Relaxed structures: Hf2ZrSSe5

Sheets with different numbers of (001) layers were taken from layered Hf2ZrSSe5, stacked as in the bulk. Indices refer to the conventional cell of the ordered crystal (Cm). Each sheet stands free in vacuum, and its atoms and in-plane lattice relaxed.

Hf2ZrSSe5 (Cm), relaxed in r2SCAN+D3(BJ) (VASP):
{"group": "Cm", "cell": {"a": 19.409, "b": 3.741, "c": 6.151, "beta": 90.17}, "sites": [["Hf", "2a", 0.1654, 0.5, 0.0021], ["Hf", "2a", 0.3332, 0, 0.0032], ["S", "2a", 0.0573, 0.5, 0.2305], ["Se", "2a", 0.1118, 0, 0.7445], ["Se", "2a", 0.2214, 0, 0.2545], ["Se", "2a", 0.2777, 0.5, 0.7512], ["Se", "2a", 0.3887, 0.5, 0.2583], ["Se", "2a", 0.4434, 0, 0.7486], ["Zr", "2a", 0.001, 0, 0.0071]]}

Hf2ZrSSe5 (Cm), relaxed in rev-vdW-DF2 (Quantum ESPRESSO):
{"group": "Cm", "cell": {"a": 19.389, "b": 3.739, "c": 6.154, "beta": 90.17}, "sites": [["Hf", "2a", 0.1652, 0.5, 0.0022], ["Hf", "2a", 0.3333, 0, 0.0029], ["S", "2a", 0.0569, 0.5, 0.2335], ["Se", "2a", 0.1114, 0, 0.7407], ["Se", "2a", 0.2215, 0, 0.2587], ["Se", "2a", 0.2777, 0.5, 0.7466], ["Se", "2a", 0.3891, 0.5, 0.2624], ["Se", "2a", 0.4439, 0, 0.7451], ["Zr", "2a", 0.001, 0, 0.0079]]}

A sheet of Hf2ZrSSe5 (Cm), 1 layer, relaxed in r2SCAN+D3(BJ) (VASP):
9
Lattice="9.9027 0.0011 0 -0.7099 3.6807 0 0 0 16.2126" pbc="T T F"
Se 2.153 0.415 6.525
Se 8.456 1.631 6.542
Se 4.955 2.864 6.576
Zr 0.018 0.003 8.121
Hf 6.36 1.227 8.132
Hf 2.807 2.45 8.115
S 0.728 2.049 9.493
Se 4.22 0.814 9.675
Se 7.074 3.273 9.694

A sheet of Hf2ZrSSe5 (Cm), 1 layer, relaxed in rev-vdW-DF2 (Quantum ESPRESSO):
9
Lattice="9.8896 0.0001 0 -0.7093 3.6776 0 0 0 16.2126" pbc="T T F"
Se 2.143 0.413 6.508
Se 8.454 1.63 6.524
Se 4.948 2.862 6.552
Zr 0.017 0.003 8.125
Hf 6.355 1.226 8.129
Hf 2.8 2.447 8.118
S 0.718 2.046 9.507
Se 4.217 0.813 9.698
Se 7.07 3.271 9.713

A sheet of Hf2ZrSSe5 (Cm), 2 layers, relaxed in r2SCAN+D3(BJ) (VASP):
18
Lattice="9.8922 0.0011 0 -0.7091 3.6766 0 0 0 22.3335" pbc="T T F"
Se 2.143 0.413 6.5
Se 8.458 1.631 6.516
Se 4.943 2.86 6.535
Zr 0.018 0.003 8.107
Hf 6.354 1.225 8.085
Hf 2.802 2.447 8.087
S 0.731 2.048 9.482
Se 4.221 0.814 9.638
Se 7.055 3.267 9.654
Se 2.126 0.41 12.671
Se 8.434 1.627 12.697
Se 4.935 2.858 12.727
Zr 0.001 0 14.276
Hf 6.337 1.222 14.283
Hf 2.785 2.444 14.259
S 0.714 2.044 15.647
Se 4.196 0.809 15.822
Se 7.048 3.266 15.848

A sheet of Hf2ZrSSe5 (Cm), 2 layers, relaxed in rev-vdW-DF2 (Quantum ESPRESSO):
18
Lattice="9.881 0.0001 0 -0.7086 3.6743 0 0 0 22.3335" pbc="T T F"
Se 2.133 0.411 6.492
Se 8.458 1.631 6.508
Se 4.936 2.858 6.519
Zr 0.016 0.003 8.123
Hf 6.349 1.224 8.092
Hf 2.794 2.444 8.099
S 0.721 2.045 9.511
Se 4.218 0.814 9.673
Se 7.052 3.266 9.687
Se 2.116 0.408 12.639
Se 8.434 1.627 12.666
Se 4.93 2.856 12.689
Hf 2.78 2.442 14.248
Zr 0 0 14.271
Hf 6.333 1.221 14.27
S 0.705 2.041 15.651
Se 4.193 0.809 15.834
Se 7.045 3.264 15.858
